Relaxed structures: CaTiIrGa

In CaTiIrGa, a fraction x of the Ti atoms was replaced by Hf. Every composition used one cell of 12 atoms with 3 of these sites, and the atoms and the lattice relaxed.

CaTiIrGa (F-43m), relaxed in r2SCAN+SOC:
{"group": "F-43m", "cell": {"a": 6.424}, "sites": [["Ca", "4d", 0.25, 0.25, 0.75], ["Ga", "4b", 0, 0, 0.5], ["Ir", "4c", 0.25, 0.25, 0.25], ["Ti", "4a", 0, 0, 0]]}

Ca3HfTi2Ir3Ga3 (Imm2), relaxed in PBEsol:
{"group": "Imm2", "cell": {"a": 4.549, "b": 13.626, "c": 6.434}, "sites": [["Ca", "2a", 0, 0, 0.9847], ["Ca", "4d", 0, 0.3276, 0.0076], ["Ga", "2b", 0, 0.5, 0.2434], ["Ga", "4d", 0, 0.1622, 0.2541], ["Hf", "2b", 0, 0.5, 0.7511], ["Ir", "2a", 0, 0, 0.5038], ["Ir", "4d", 0, 0.332, 0.4983], ["Ti", "4d", 0, 0.1677, 0.7485]]}

Ca3HfTi2Ir3Ga3 (Imm2), relaxed in r2SCAN:
{"group": "Imm2", "cell": {"a": 4.581, "b": 13.713, "c": 6.478}, "sites": [["Ca", "2a", 0, 0, 0.9847], ["Ca", "4d", 0, 0.3276, 0.0077], ["Ga", "2b", 0, 0.5, 0.2433], ["Ga", "4d", 0, 0.1621, 0.2543], ["Hf", "2b", 0, 0.5, 0.7513], ["Ir", "2a", 0, 0, 0.5037], ["Ir", "4d", 0, 0.3319, 0.4984], ["Ti", "4d", 0, 0.1677, 0.7482]]}

Ca3HfTi2Ir3Ga3 (Imm2), relaxed in r2SCAN+SOC:
{"group": "Imm2", "cell": {"a": 4.58, "b": 13.71, "c": 6.477}, "sites": [["Ca", "2a", 0, 0, 0.0154], ["Ca", "4d", 0, 0.3275, 0.9923], ["Ga", "2b", 0, 0.5, 0.7568], ["Ga", "4d", 0, 0.162, 0.7457], ["Hf", "2b", 0, 0.5, 0.2487], ["Ir", "2a", 0, 0, 0.4964], ["Ir", "4d", 0, 0.332, 0.5015], ["Ti", "4d", 0, 0.1677, 0.2519]]}

Ca3Hf2TiIr3Ga3 (Imm2), relaxed in PBEsol:
{"group": "Imm2", "cell": {"a": 4.581, "b": 13.718, "c": 6.483}, "sites": [["Ca", "2a", 0, 0, 0.9799], ["Ca", "4d", 0, 0.3417, 0.0101], ["Ga", "2b", 0, 0.5, 0.7386], ["Ga", "4d", 0, 0.1734, 0.7547], ["Hf", "4d", 0, 0.1657, 0.2488], ["Ir", "2a", 0, 0, 0.5026], ["Ir", "4d", 0, 0.3346, 0.4981], ["Ti", "2b", 0, 0.5, 0.2554]]}

Ca3Hf2TiIr3Ga3 (Imm2), relaxed in r2SCAN:
{"group": "Imm2", "cell": {"a": 4.613, "b": 13.806, "c": 6.526}, "sites": [["Ca", "2a", 0, 0, 0.9802], ["Ca", "4d", 0, 0.3416, 0.0099], ["Ga", "2b", 0, 0.5, 0.7386], ["Ga", "4d", 0, 0.1734, 0.7545], ["Hf", "4d", 0, 0.1657, 0.2488], ["Ir", "2a", 0, 0, 0.5027], ["Ir", "4d", 0, 0.3347, 0.4982], ["Ti", "2b", 0, 0.5, 0.2558]]}

CaHfIrGa (F-43m), relaxed in HSE06:
{"group": "F-43m", "cell": {"a": 6.565}, "sites": [["Ca", "4c", 0.25, 0.25, 0.25], ["Ga", "4a", 0, 0, 0], ["Hf", "4b", 0, 0, 0.5], ["Ir", "4d", 0.25, 0.25, 0.75]]}

CaHfIrGa (F-43m), relaxed in PBEsol:
{"group": "F-43m", "cell": {"a": 6.516}, "sites": [["Ca", "4b", 0, 0, 0.5], ["Ga", "4d", 0.25, 0.25, 0.75], ["Hf", "4c", 0.25, 0.25, 0.25], ["Ir", "4a", 0, 0, 0]]}

CaHfIrGa (F-43m), relaxed in r2SCAN:
{"group": "F-43m", "cell": {"a": 6.559}, "sites": [["Ca", "4c", 0.25, 0.25, 0.25], ["Ga", "4a", 0, 0, 0], ["Hf", "4b", 0, 0, 0.5], ["Ir", "4d", 0.25, 0.25, 0.75]]}

CaHfIrGa (F-43m), relaxed in r2SCAN+SOC:
{"group": "F-43m", "cell": {"a": 6.558}, "sites": [["Ca", "4a", 0, 0, 0], ["Ga", "4c", 0.25, 0.25, 0.25], ["Hf", "4d", 0.25, 0.25, 0.75], ["Ir", "4b", 0, 0, 0.5]]}
